Relaxed structures: CdSn4Te5

In CdSn4Te5, a fraction x of the Cd atoms was replaced by Mg. Every composition used one cell of 20 atoms with 2 of these sites, and the atoms and the lattice relaxed.

CdSn4Te5 (I4/m), relaxed in r2SCAN (VASP):
{"group": "I4/m", "cell": {"a": 9.968, "c": 6.323}, "sites": [["Cd", "2b", 0, 0, 0.5], ["Sn", "8h", 0.0996, 0.7013, 0], ["Te", "2a", 0, 0, 0], ["Te", "8h", 0.0965, 0.707, 0.5]]}

CdSn4Te5 (I4/m), relaxed in SOGGA (VASP):
{"group": "I4/m", "cell": {"a": 9.78, "c": 6.2}, "sites": [["Cd", "2b", 0, 0, 0.5], ["Sn", "8h", 0.0982, 0.7005, 0], ["Te", "2a", 0, 0, 0], ["Te", "8h", 0.0963, 0.7069, 0.5]]}

MgCdSn8Te10 (P4/m), relaxed in PBEsol (VASP):
{"group": "P4/m", "cell": {"a": 9.838, "c": 6.243}, "sites": [["Cd", "1d", 0.5, 0.5, 0.5], ["Mg", "1a", 0, 0, 0], ["Sn", "4j", 0.2009, 0.5993, 0], ["Sn", "4k", 0.0984, 0.2992, 0.5], ["Te", "1b", 0, 0, 0.5], ["Te", "1c", 0.5, 0.5, 0], ["Te", "4j", 0.0956, 0.2884, 0], ["Te", "4k", 0.2069, 0.5962, 0.5]]}

MgCdSn8Te10 (P4/m), relaxed in SOGGA (VASP):
{"group": "P4/m", "cell": {"a": 9.776, "c": 6.2}, "sites": [["Cd", "1d", 0.5, 0.5, 0.5], ["Mg", "1a", 0, 0, 0], ["Sn", "4j", 0.2007, 0.5989, 0], ["Sn", "4k", 0.0981, 0.2994, 0.5], ["Te", "1b", 0, 0, 0.5], ["Te", "1c", 0.5, 0.5, 0], ["Te", "4j", 0.0956, 0.2892, 0], ["Te", "4k", 0.2066, 0.5962, 0.5]]}

MgSn4Te5 (I4/m), relaxed in PBEsol (VASP):
{"group": "I4/m", "cell": {"a": 9.832, "c": 6.245}, "sites": [["Mg", "2b", 0, 0, 0.5], ["Sn", "8h", 0.0993, 0.7013, 0], ["Te", "2a", 0, 0, 0], ["Te", "8h", 0.0954, 0.7116, 0.5]]}

MgSn4Te5 (I4/m), relaxed in SOGGA (VASP):
{"group": "I4/m", "cell": {"a": 9.774, "c": 6.205}, "sites": [["Mg", "2b", 0, 0, 0.5], ["Sn", "8h", 0.0989, 0.7011, 0], ["Te", "2a", 0, 0, 0], ["Te", "8h", 0.0955, 0.7109, 0.5]]}
